AlPOSe3 (P1)

AlPOSe3 was modelled from AlPSSe3 (P1) by replacing S by O.

r2SCAN: meta-GGA DFT (our DFT code), gave the structure
HSE06: hybrid DFT (VASP), at the r2SCAN geometry
PBEsol: plane-wave DFT (our DFT code), relaxed for itself

Computing times, on virtual CPUs of a shared AMD EPYC server
Method | k-points | One run
r2SCAN (our DFT code) | 5×5×5 | 62 s on 1 CPU
PBEsol (our DFT code) | 5×5×5 | 46 s on 1 CPU
OFR2 (VASP) | 5×5×5 | not given
r2SCAN+D3(BJ) (our DFT code) | 5×5×5 | 41 s on 1 CPU
HSE06 (VASP) | 3×3×3 | not given
RPA@r2SCAN (VASP) | n/a | not given
One run is the wall time to compute the 6-atom cell from scratch, at fixed geometry with those k-points, plus any analysis of its bands, orbitals and charges, which differs between methods. Semilocal runs correct the energies, forces and stresses of HSE06 (VASP) for a coarse k-mesh, and a single run's time leaves them out. The RPA's time for a cell covers about twenty starts of its program, on the primitive cell and several k-meshes, which count as one run.

The formation energy's elemental references include orthorhombic P. The HSE06 k-mesh is coarse, which can put its gap about 0.05 eV off.

Property | r2SCAN | HSE06 | PBEsol
Band gap (eV) | 2.33 | 2.98 | 1.85
Formation energy (eV/atom) | −0.970 | n/a | −0.843
Volume per atom (Å³) | 24.29 | n/a | 23.41
Mean static permittivity | 7.0 | n/a | 8.3
Bulk modulus (GPa) | n/a | n/a | 23
Harmonic-mean hole mass (m_e) | 1.19 | 1.15 | n/a

In r2SCAN the gap is indirect; the valence edge is mainly Se p; the conduction edge is mainly Se p and P s.

At 0 K, r2SCAN finds no imaginary vibration at the zone centre. The RPA's numerical error is about 5 meV per atom in a crystal with a clear gap and 15 in one without, or at times three times that, so it doesn't resolve smaller differences. In RPA@r2SCAN (VASP), at the r2SCAN geometry, this crystal's formation energy from the elements is −0.973 eV/atom.

data_AlPOSe3
_symmetry_space_group_name_H-M 'P1'
_symmetry_Int_Tables_number 1
_cell_length_a 5.503
_cell_length_b 5.859
_cell_length_c 5.914
_cell_angle_alpha 61.66
_cell_angle_beta 64.33
_cell_angle_gamma 65.29
loop_
_atom_site_label
_atom_site_fract_x
_atom_site_fract_y
_atom_site_fract_z
Al1 0.011 0.0247 0.9906
P1 0.2328 0.249 0.2287
O1 0.138 0.2396 0.021
Se1 0.872 0.1947 0.5981
Se2 0.5937 0.9094 0.3322
Se3 0.3737 0.6075 0.0861

Al has 1 O at 1.78 and 3 Se at 2.38 to 2.42 Å; P has 1 O at 1.56 and 3 Se at 2.20 to 2.22 Å.